WRu2Al8 (C2/m)

This crystal was modelled from WMo2Al8 (C2/m) by replacing Mo by Ru.

Structure relaxed by r2SCAN in the program VASP. Relaxed separately: the machine-learned potential PET-MAD-S 1.6.

Computing times, on virtual CPUs of a shared Intel Xeon server
Method | k-points | One run
r2SCAN (VASP) | 10×10×4 | 3.5 min on 12 CPUs
PET-MAD-S 1.6 | n/a | under 1 s on 1 CPU
One run is the wall time to compute the 11-atom cell from scratch, at fixed geometry with those k-points, plus any analysis of its bands, orbitals and charges, which differs between methods.

The density of states is a broadened average over interpolated bands, and can be 20% or more from the value at the Fermi level itself.

The crystal is monoclinic (C2/m). Its primitive cell in extended XYZ format, in Å:
11
Lattice="4.4159 -1.9262 0.0256 4.4159 1.9262 0.0256 -1.7659 0 9.2873" pbc="T T T"
Al 1.071 0 2.582
Al 5.994 0 6.756
Al 0.823 0 8.461
Al 6.243 0 0.878
Al 2.284 0 4.998
Al 4.782 0 4.341
Al 3.65 0 1.818
Al 3.416 0 7.52
Ru -0.24 0 6.107
Ru 7.306 0 3.232
W 0 0 0

At 0 K, PET-MAD-S 1.6 finds no imaginary vibration in a supercell of 44 atoms.

Volume per atom (Å³): r2SCAN gives 14.38, PET-MAD-S 1.6 gives 14.40
Bulk modulus (GPa): PET-MAD-S 1.6 gives 144
Density of states within 0.4 eV of E_F (states/eV per atom): r2SCAN gives 0.40

It has no band gap in r2SCAN, and the states at the Fermi level are mainly W d and Ru d.